Crystal record: Eu2CoB10 (Pbam)

The starting structure is that of Nd2NiB10 (Pbam), with Nd replaced by Eu, and Ni replaced by Co.

VASP relaxed the atoms and the lattice in PBE+U, with PBE PAW potentials (B, Co, Eu), a 520 eV cutoff, Gaussian smearing of 0.1 eV, U = 6 eV on Eu f and 5×3×6 k-points along the computed cell's own vectors. The spins are collinear and spin–orbit coupling is left out, so no moment has an orbital part. An atom's moment is the part within a sphere round it, so the atoms' moments needn't add up to the cell's.

Computing times, on virtual CPUs of a shared Intel Xeon server
Method | k-points | Work | Runs | Total CPU time
PBE+U (VASP) | 5×3×6 | 1 cell of 26 atoms, relaxed | 5 | 24 h
A total includes any relaxation, mostly from another method's geometry, and further runs for band edges, spin states, other properties or references, whose cells and meshes can differ.

The PBE+U formation energy is against the pure elements, each relaxed by the same method, and has no fitted corrections. In a test on known compounds, such values lay typically 0.05 eV per atom from measured enthalpies, and over 0.18 in one case of ten. It doesn't show whether the crystal is stable against other compounds.

Net spin moment of the 26-atom cell: PBE+U gives 26.73 μB
Formation energy: PBE+U gives −0.392 eV/atom
Volume: PBE+U gives 10.37 Å³ per atom

In PBE+U the state given has antiparallel spins that don't cancel, and no gap or one of under 0.1 eV. Its spins started with sizes of 2.5 μB on Co and 7 μB on Eu. The crystal was first relaxed from a start with the spin of Eu opposed to those of the 3d metals, and one other pattern of signs was then tried at that geometry. That ended with much the same moments as the first. An order that wasn't tried may lie lower. The relaxation kept the symmetry of the atoms and their starting spins. Any distortions of under 0.02 Å were then averaged out.

The crystal is orthorhombic, Pbam (No. 55), with a = 5.668 Å, b = 11.284 Å, c = 4.213 Å. These and the sites are of the conventional cell, and the computed one has 26 atoms.

Element | Site | Position | Spin moment in PBE+U (μB)
B | 4g | 0.3716, 0.0409, 0 | −0.02
B | 4g | 0.3386, 0.1972, 0 | −0.01
B | 8i | 0.1975, 0.1120, 0.2979 | −0.02
B | 4g | 0.0302, 0.1864, 0 | −0.02
Co | 2a | 0, 0, 0 | −0.28
Eu | 4h | 0.1947, 0.3638, 1/2 | 6.61